Relaxed structures: Si5C4Ge

In Si5C4Ge, a fraction x of the Ge atoms was replaced by Sn. Every composition used one cell of 20 atoms with 2 of these sites, and the atoms and the lattice relaxed.

Si5C4Ge (P1), relaxed in PBE (GPAW):
20
Lattice="1.2435 -3.2135 -4.5035 -1.2427 -3.2138 4.5039 -8.6742 -1.6059 0.0023" pbc="T T T"
Si -0.568 -3.213 -3.493
Si -5.99 -4.819 -3.03
Si -2.786 -3.213 -2.866
C -7.749 -4.819 -2.337
C -3.303 -4.82 -1.893
C -4.83 -4.82 -1.455
Ge -8.161 -6.426 -1.205
Ge -8.161 -3.212 -1.205
Si -1.839 -4.82 -0.617
Si -1.839 -1.607 -0.617
Si -5.205 -6.427 -0.394
Si -5.206 -3.213 -0.394
C -6.948 -6.426 0.418
C -6.948 -3.213 0.418
Si -1.811 -3.214 1.011
Si -7.233 -4.82 1.474
Si -4.029 -3.213 1.638
C -8.992 -4.82 2.166
C -4.546 -4.82 2.611
C -6.073 -4.82 3.048

Si5C4Sn (P1), relaxed in PBE (GPAW):
20
Lattice="1.2562 -3.2964 -4.5768 -1.2562 -3.297 4.5773 -8.7922 -1.6483 -0.0048" pbc="T T T"
Si -0.605 -3.297 -3.595
Si -6.026 -4.945 -3.073
Si -2.817 -3.297 -2.894
C -7.833 -4.945 -2.545
C -3.381 -4.945 -1.941
C -4.901 -4.945 -1.462
Sn -8.315 -6.593 -1.214
Sn -8.316 -3.296 -1.214
Si -2.015 -4.945 -0.579
Si -2.015 -1.649 -0.579
Si -5.225 -6.593 -0.386
Si -5.225 -3.297 -0.386
C -6.924 -6.593 0.498
C -6.924 -3.297 0.498
Si -1.861 -3.297 0.982
Si -7.283 -4.945 1.504
Si -4.073 -3.297 1.683
C -9.089 -4.945 2.032
C -4.637 -4.945 2.636
C -6.158 -4.945 3.115
